Relaxed structures: Cs2SnI6

In Cs2SnI6, a fraction x of the Cs atoms was replaced by Rb. Every composition used one cell of 9 atoms with 2 of these sites, and the atoms and the lattice relaxed.

Rb2SnI6 (Fm-3m), unstable to distortion according to a learned potential, relaxed in PBEsol (Quantum ESPRESSO):
{"group": "Fm-3m", "cell": {"a": 11.456}, "sites": [["I", "24e", 0, 0, 0.2501], ["Rb", "8c", 0.25, 0.25, 0.25], ["Sn", "4a", 0, 0, 0]]}
